Hexagonal TiMn6Al3As3 from first principles

TiMn6Al3As3 was modelled from ZrMn6Al3As3 (P-6m2; itself made from ZrFe6Ge6 by substitution) by replacing Zr by Ti.

PBEsol: plane-wave DFT (VASP), gave the structure
PET-OMat-S: machine-learned potential, relaxed for itself
TPSS: meta-GGA DFT (VASP), at the PBEsol geometry

Computing times, on virtual CPUs of a shared server
Method | k-points | One run
PBEsol (VASP) | 7×7×4 | 1.7 min on 12 CPUs
TPSS (VASP) | 7×7×4 | 21 min on 8 CPUs
PET-OMat-S | n/a | under 1 s on 1 CPU
One run is the wall time to compute the 13-atom cell from scratch, at fixed geometry with those k-points, plus any analysis of its bands, orbitals and charges, which differs between methods.

The density of states is a broadened average over interpolated bands, and can be 20% or more from the value at the Fermi level itself. The formation energy's elemental references include antiferromagnetic fcc Mn. The spins were started parallel, and another order may lie lower. The k-mesh alone can make changes of about 3% in the density of states, so its trend here is hardly resolved.

Formation energy (eV/atom): PBEsol gives −0.312, PET-OMat-S gives −0.306
Spin moment per atom (μB): PBEsol gives 0.89, TPSS gives 0.91
Volume per atom (Å³): PBEsol gives 13.52, PET-OMat-S gives 13.98
Bulk modulus (GPa): PET-OMat-S gives 131
Density of states within 0.4 eV of E_F (states/eV per atom): PBEsol gives 0.70, TPSS gives 0.60

It has no band gap in PBEsol, and the states at the Fermi level are mainly Mn d.

At 0 K, PET-OMat-S finds no imaginary vibration in a supercell of 52 atoms.

The crystal is hexagonal (P-6m2). Its primitive cell in extended XYZ format, in Å:
13
Lattice="-4.9665 0 0 2.4832 -4.3011 0 0 0 8.2307" pbc="T T T"
Al -2.483 -1.434 0
Al 0 -2.867 4.115
Al -2.483 -1.434 4.115
Mn -3.723 -2.15 2.012
Mn -2.483 -0.002 2.012
Mn -1.243 -2.15 2.012
Mn -2.483 -0.002 6.219
Mn -1.243 -2.15 6.219
Mn -3.723 -2.15 6.219
As 0 -2.867 0
As 0 0 2.606
As 0 0 5.625
Ti 0 0 0